Relaxed structures: SnGe3Si2N8

Biaxial strain was applied to SnGe3Si2N8 in the (001) plane. Positive strain is tensile. The atoms and the rest of the lattice relaxed, so that the only stress is the imposed one.

SnGe3Si2N8 (Imm2), -2% biaxial strain in the (001) plane, relaxed in PBEsol (GPAW):
{"group": "Imm2", "cell": {"a": 5.68, "b": 5.721, "c": 8.397}, "sites": [["Ge", "2b", 0, 0.5, 0.2522], ["Ge", "4d", 0, 0.2504, 0.8737], ["N", "4c", 0.2287, 0.5, 0.8506], ["N", "4c", 0.2382, 0, 0.8931], ["N", "4d", 0, 0.2268, 0.118], ["N", "4d", 0, 0.284, 0.6371], ["Si", "4c", 0.2483, 0.5, 0.6267], ["Sn", "2a", 0, 0, 0.4993]]}

SnGe3Si2N8 (Imm2), -1% biaxial strain in the (001) plane, relaxed in PBEsol (GPAW):
{"group": "Imm2", "cell": {"a": 5.738, "b": 5.78, "c": 8.315}, "sites": [["Ge", "2b", 0, 0.5, 0.2524], ["Ge", "4d", 0, 0.2508, 0.8741], ["N", "4c", 0.2269, 0.5, 0.8518], ["N", "4c", 0.2366, 0, 0.8922], ["N", "4d", 0, 0.2256, 0.119], ["N", "4d", 0, 0.2853, 0.6358], ["Si", "4c", 0.2479, 0.5, 0.6263], ["Sn", "2a", 0, 0, 0.4992]]}

SnGe3Si2N8 (Imm2), +1% biaxial strain in the (001) plane, relaxed in PBEsol (GPAW):
{"group": "Imm2", "cell": {"a": 5.854, "b": 5.896, "c": 8.156}, "sites": [["Ge", "2b", 0, 0.5, 0.7471], ["Ge", "4d", 0, 0.2515, 0.1252], ["N", "4c", 0.2236, 0.5, 0.1459], ["N", "4c", 0.2337, 0, 0.1098], ["N", "4d", 0, 0.2234, 0.8789], ["N", "4d", 0, 0.2877, 0.3668], ["Si", "4c", 0.2468, 0.5, 0.3743], ["Sn", "2a", 0, 0, 0.5012]]}

SnGe3Si2N8 (Imm2), +2% biaxial strain in the (001) plane, relaxed in PBEsol (GPAW):
{"group": "Imm2", "cell": {"a": 5.912, "b": 5.955, "c": 8.079}, "sites": [["Ge", "2b", 0, 0.5, 0.7469], ["Ge", "4d", 0, 0.2519, 0.1249], ["N", "4c", 0.2221, 0.5, 0.1447], ["N", "4c", 0.2325, 0, 0.1108], ["N", "4d", 0, 0.2224, 0.8778], ["N", "4d", 0, 0.2888, 0.368], ["Si", "4c", 0.2462, 0.5, 0.3746], ["Sn", "2a", 0, 0, 0.5016]]}

SnGe3Si2N8 (Imm2), +2% biaxial strain in the (001) plane, other dimensions held, relaxed in PBEsol (GPAW):
{"group": "Imm2", "cell": {"a": 5.912, "b": 5.955, "c": 8.235}, "sites": [["Ge", "2b", 0, 0.5, 0.7468], ["Ge", "4d", 0, 0.2517, 0.1252], ["N", "4c", 0.2232, 0.5, 0.1462], ["N", "4c", 0.2334, 0, 0.1093], ["N", "4d", 0, 0.223, 0.8794], ["N", "4d", 0, 0.2878, 0.3664], ["Si", "4c", 0.2464, 0.5, 0.3743], ["Sn", "2a", 0, 0, 0.5017]]}
